Relaxed structures: SnGeSiO6

In SnGeSiO6, every Si atom was replaced by C, Ti or Hf. Each began in the structure of SnGeSiO6, and the atoms and the lattice relaxed within its symmetry.

SnGeSiO6 (P312), relaxed in SOGGA11 (VASP):
{"group": "P312", "cell": {"a": 4.763, "c": 4.469}, "sites": [["Ge", "1f", "2/3", "1/3", 0.5], ["O", "6l", 0.3182, 0.0174, 0.7244], ["Si", "1b", 0, 0, 0.5], ["Sn", "1c", "1/3", "2/3", 0]]}

SnGeSiO6 (P312), relaxed in LAK (VASP):
{"group": "P312", "cell": {"a": 4.793, "c": 4.409}, "sites": [["Ge", "1f", "2/3", "1/3", 0.5], ["O", "6l", 0.3176, 0.0157, 0.7258], ["Si", "1b", 0, 0, 0.5], ["Sn", "1c", "1/3", "2/3", 0]]}

SnGeSiO6 (P312), relaxed in revPBE0 (our DFT code):
{"group": "P312", "cell": {"a": 4.766, "c": 4.414}, "sites": [["Ge", "1f", "2/3", "1/3", 0.5], ["O", "6l", 0.3196, 0.0169, 0.7251], ["Si", "1b", 0, 0, 0.5], ["Sn", "1c", "1/3", "2/3", 0]]}

SnGeCO6 (P312), unstable to distortion according to a learned potential, relaxed in PBEsol (our DFT code):
{"group": "P312", "cell": {"a": 4.623, "c": 4.391}, "sites": [["C", "1b", 0, 0, 0.5], ["Ge", "1f", "2/3", "1/3", 0.5], ["O", "6l", 0.3017, 0.0184, 0.7195], ["Sn", "1c", "1/3", "2/3", 0]]}

SnGeCO6 (P312), unstable to distortion according to a learned potential, relaxed in r2SCAN (our DFT code):
{"group": "P312", "cell": {"a": 4.613, "c": 4.395}, "sites": [["C", "1b", 0, 0, 0.5], ["Ge", "1f", "2/3", "1/3", 0.5], ["O", "6l", 0.304, 0.0177, 0.7193], ["Sn", "1c", "1/3", "2/3", 0]]}

SnGeCO6 (P312), unstable to distortion according to a learned potential, relaxed in optB88-vdW (VASP):
{"group": "P312", "cell": {"a": 4.687, "c": 4.427}, "sites": [["C", "1b", 0, 0, 0.5], ["Ge", "1f", "2/3", "1/3", 0.5], ["O", "6l", 0.3018, 0.0176, 0.7212], ["Sn", "1c", "1/3", "2/3", 0]]}

SnGeCO6 (P312), unstable to distortion according to a learned potential, relaxed in SOGGA11 (VASP):
{"group": "P312", "cell": {"a": 4.618, "c": 4.439}, "sites": [["C", "1b", 0, 0, 0.5], ["Ge", "1f", "2/3", "1/3", 0.5], ["O", "6l", 0.3019, 0.0176, 0.7171], ["Sn", "1c", "1/3", "2/3", 0]]}

SnGeCO6 (P312), unstable to distortion according to a learned potential, relaxed in LAK (VASP):
{"group": "P312", "cell": {"a": 4.65, "c": 4.411}, "sites": [["C", "1b", 0, 0, 0.5], ["Ge", "1f", "2/3", "1/3", 0.5], ["O", "6l", 0.3027, 0.0162, 0.7196], ["Sn", "1c", "1/3", "2/3", 0]]}

SnGeCO6 (P312), unstable to distortion according to a learned potential, relaxed in revPBE0 (our DFT code):
{"group": "P312", "cell": {"a": 4.606, "c": 4.396}, "sites": [["C", "1b", 0, 0, 0.5], ["Ge", "1f", "2/3", "1/3", 0.5], ["O", "6l", 0.3019, 0.0165, 0.7174], ["Sn", "1c", "1/3", "2/3", 0]]}

SnGeTiO6 (P312), relaxed in PBEsol (our DFT code):
{"group": "P312", "cell": {"a": 4.96, "c": 4.438}, "sites": [["Ge", "1f", "2/3", "1/3", 0.5], ["O", "6l", 0.3403, 0.0191, 0.7341], ["Sn", "1c", "1/3", "2/3", 0], ["Ti", "1b", 0, 0, 0.5]]}

SnGeTiO6 (P312), relaxed in r2SCAN (our DFT code):
{"group": "P312", "cell": {"a": 4.949, "c": 4.438}, "sites": [["Ge", "1f", "2/3", "1/3", 0.5], ["O", "6l", 0.3418, 0.0189, 0.7336], ["Sn", "1c", "1/3", "2/3", 0], ["Ti", "1b", 0, 0, 0.5]]}

SnGeTiO6 (P312), relaxed in optB88-vdW (VASP):
{"group": "P312", "cell": {"a": 5.019, "c": 4.467}, "sites": [["Ge", "1f", "2/3", "1/3", 0.5], ["O", "6l", 0.3386, 0.0178, 0.735], ["Sn", "1c", "1/3", "2/3", 0], ["Ti", "1b", 0, 0, 0.5]]}

SnGeTiO6 (P312), relaxed in SOGGA11 (VASP):
{"group": "P312", "cell": {"a": 4.96, "c": 4.531}, "sites": [["Ge", "1f", "2/3", "1/3", 0.5], ["O", "6l", 0.3418, 0.0184, 0.732], ["Sn", "1c", "1/3", "2/3", 0], ["Ti", "1b", 0, 0, 0.5]]}

SnGeTiO6 (P312), relaxed in LAK (VASP):
{"group": "P312", "cell": {"a": 4.993, "c": 4.456}, "sites": [["Ge", "1f", "2/3", "1/3", 0.5], ["O", "6l", 0.3413, 0.0172, 0.734], ["Sn", "1c", "1/3", "2/3", 0], ["Ti", "1b", 0, 0, 0.5]]}

SnGeTiO6 (P312), relaxed in revPBE0 (our DFT code):
{"group": "P312", "cell": {"a": 4.951, "c": 4.455}, "sites": [["Ge", "1f", "2/3", "1/3", 0.5], ["O", "6l", 0.341, 0.0181, 0.7324], ["Sn", "1c", "1/3", "2/3", 0], ["Ti", "1b", 0, 0, 0.5]]}

SnGeHfO6 (P312), relaxed in PBEsol (our DFT code):
{"group": "P312", "cell": {"a": 5.111, "c": 4.457}, "sites": [["Ge", "1f", "2/3", "1/3", 0.5], ["Hf", "1b", 0, 0, 0.5], ["O", "6l", 0.3545, 0.0189, 0.7378], ["Sn", "1c", "1/3", "2/3", 0]]}

SnGeHfO6 (P312), relaxed in r2SCAN (our DFT code):
{"group": "P312", "cell": {"a": 5.1, "c": 4.457}, "sites": [["Ge", "1f", "2/3", "1/3", 0.5], ["Hf", "1b", 0, 0, 0.5], ["O", "6l", 0.3559, 0.0187, 0.7373], ["Sn", "1c", "1/3", "2/3", 0]]}

SnGeHfO6 (P312), relaxed in optB88-vdW (VASP):
{"group": "P312", "cell": {"a": 5.16, "c": 4.483}, "sites": [["Ge", "1f", "2/3", "1/3", 0.5], ["Hf", "1b", 0, 0, 0.5], ["O", "6l", 0.3513, 0.0174, 0.7383], ["Sn", "1c", "1/3", "2/3", 0]]}

SnGeHfO6 (P312), relaxed in SOGGA11 (VASP):
{"group": "P312", "cell": {"a": 5.103, "c": 4.552}, "sites": [["Ge", "1f", "2/3", "1/3", 0.5], ["Hf", "1b", 0, 0, 0.5], ["O", "6l", 0.3551, 0.0183, 0.7355], ["Sn", "1c", "1/3", "2/3", 0]]}

SnGeHfO6 (P312), relaxed in LAK (VASP):
{"group": "P312", "cell": {"a": 5.128, "c": 4.47}, "sites": [["Ge", "1f", "2/3", "1/3", 0.5], ["Hf", "1b", 0, 0, 0.5], ["O", "6l", 0.3534, 0.0169, 0.737], ["Sn", "1c", "1/3", "2/3", 0]]}

SnGeHfO6 (P312), relaxed in revPBE0 (our DFT code):
{"group": "P312", "cell": {"a": 5.109, "c": 4.476}, "sites": [["Ge", "1f", "2/3", "1/3", 0.5], ["Hf", "1b", 0, 0, 0.5], ["O", "6l", 0.3562, 0.0181, 0.7364], ["Sn", "1c", "1/3", "2/3", 0]]}

SnGeTiO6 (P312), held on the lattice of SnGeSiO6, relaxed in HSE06 (our DFT code):
{"group": "P312", "cell": {"a": 4.751, "c": 4.395}, "sites": [["Ge", "1f", "2/3", "1/3", 0.5], ["O", "6l", 0.3415, 0.0194, 0.7374], ["Sn", "1c", "1/3", "2/3", 0], ["Ti", "1b", 0, 0, 0.5]]}

SnGeTiO6 (P312), held on the lattice of SnGeSiO6, relaxed in PBEsol (our DFT code):
{"group": "P312", "cell": {"a": 4.78, "c": 4.4}, "sites": [["Ge", "1f", "2/3", "1/3", 0.5], ["O", "6l", 0.3408, 0.0203, 0.739], ["Sn", "1c", "1/3", "2/3", 0], ["Ti", "1b", 0, 0, 0.5]]}

SnGeTiO6 (P312), held on the lattice of SnGeSiO6, relaxed in r2SCAN (our DFT code):
{"group": "P312", "cell": {"a": 4.762, "c": 4.398}, "sites": [["Ge", "1f", "2/3", "1/3", 0.5], ["O", "6l", 0.3422, 0.02, 0.7383], ["Sn", "1c", "1/3", "2/3", 0], ["Ti", "1b", 0, 0, 0.5]]}

SnGeTiO6 (P312), held on the lattice of SnGeSiO6, relaxed in optB88-vdW (VASP):
{"group": "P312", "cell": {"a": 4.835, "c": 4.422}, "sites": [["Ge", "1f", "2/3", "1/3", 0.5], ["O", "6l", 0.339, 0.019, 0.7399], ["Sn", "1c", "1/3", "2/3", 0], ["Ti", "1b", 0, 0, 0.5]]}

SnGeTiO6 (P312), held on the lattice of SnGeSiO6, relaxed in SOGGA11 (VASP):
{"group": "P312", "cell": {"a": 4.763, "c": 4.469}, "sites": [["Ge", "1f", "2/3", "1/3", 0.5], ["O", "6l", 0.3418, 0.0191, 0.7374], ["Sn", "1c", "1/3", "2/3", 0], ["Ti", "1b", 0, 0, 0.5]]}

SnGeTiO6 (P312), held on the lattice of SnGeSiO6, relaxed in LAK (VASP):
{"group": "P312", "cell": {"a": 4.793, "c": 4.409}, "sites": [["Ge", "1f", "2/3", "1/3", 0.5], ["O", "6l", 0.3416, 0.0183, 0.7392], ["Sn", "1c", "1/3", "2/3", 0], ["Ti", "1b", 0, 0, 0.5]]}

SnGeTiO6 (P312), held on the lattice of SnGeSiO6, relaxed in revPBE0 (our DFT code):
{"group": "P312", "cell": {"a": 4.766, "c": 4.414}, "sites": [["Ge", "1f", "2/3", "1/3", 0.5], ["O", "6l", 0.3414, 0.0192, 0.737], ["Sn", "1c", "1/3", "2/3", 0], ["Ti", "1b", 0, 0, 0.5]]}
